Relaxed structures: ZnTiBi2

Biaxial strain was applied to ZnTiBi2 in the (0001) plane. Positive strain is tensile. The atoms and the rest of the lattice relaxed, so that the only stress is the imposed one.

ZnTiBi2 (P3m1), relaxed in PBE (GPAW):
{"group": "P3m1", "cell": {"a": 4.377, "c": 7.421}, "sites": [["Bi", "1a", 0, 0, 0.418], ["Bi", "1b", "1/3", "2/3", 0.9636], ["Ti", "1a", 0, 0, 0.7922], ["Zn", "1b", "1/3", "2/3", 0.5862]]}

ZnTiBi2 (P3m1), -1.2% biaxial strain in the (0001) plane, relaxed in PBE (GPAW):
{"group": "P3m1", "cell": {"a": 4.324, "c": 7.542}, "sites": [["Bi", "1a", 0, 0, 0.4197], ["Bi", "1b", "1/3", "2/3", 0.9623], ["Ti", "1a", 0, 0, 0.7888], ["Zn", "1b", "1/3", "2/3", 0.5892]]}

ZnTiBi2 (P3m1), +1.2% biaxial strain in the (0001) plane, relaxed in PBE (GPAW):
{"group": "P3m1", "cell": {"a": 4.429, "c": 7.272}, "sites": [["Bi", "1a", 0, 0, 0.4152], ["Bi", "1b", "1/3", "2/3", 0.9659], ["Ti", "1a", 0, 0, 0.7964], ["Zn", "1b", "1/3", "2/3", 0.5825]]}

ZnTiBi2 (P3m1), +2.4% biaxial strain in the (0001) plane, relaxed in PBE (GPAW):
{"group": "P3m1", "cell": {"a": 4.482, "c": 7.083}, "sites": [["Bi", "1a", 0, 0, 0.4106], ["Bi", "1b", "1/3", "2/3", 0.9698], ["Ti", "1a", 0, 0, 0.8017], ["Zn", "1b", "1/3", "2/3", 0.5779]]}

ZnTiBi2 (P3m1), +2.4% biaxial strain in the (0001) plane, other dimensions held, relaxed in PBE (GPAW):
{"group": "P3m1", "cell": {"a": 4.482, "c": 7.421}, "sites": [["Bi", "1a", 0, 0, 0.423], ["Bi", "1b", "1/3", "2/3", 0.9582], ["Ti", "1a", 0, 0, 0.7959], ["Zn", "1b", "1/3", "2/3", 0.5829]]}
